Relaxed structures: Mn2SSe

In Mn2SSe, every S atom was replaced by O or Te. Each began in the structure of Mn2SSe, and the atoms and the lattice relaxed within its symmetry.

Mn2SSe (R-3m), spin-polarized, relaxed in PBEsol (VASP):
{"group": "R-3m", "cell": {"a": 3.654, "c": 17.727}, "sites": [["Mn", "6c", 0, 0, 0.2579], ["S", "3a", 0, 0, 0], ["Se", "3b", 0, 0, 0.5]]}

Mn2OSe (R-3m), spin-polarized, unstable to distortion according to a learned potential, relaxed in PBEsol (VASP):
{"group": "R-3m", "cell": {"a": 3.408, "c": 16.351}, "sites": [["Mn", "6c", 0, 0, 0.229], ["O", "3b", 0, 0, 0.5], ["Se", "3a", 0, 0, 0]]}

Mn2TeSe (R-3m), spin-polarized, relaxed in PBEsol (VASP):
{"group": "R-3m", "cell": {"a": 3.858, "c": 18.972}, "sites": [["Mn", "6c", 0, 0, 0.2406], ["Se", "3b", 0, 0, 0.5], ["Te", "3a", 0, 0, 0]]}
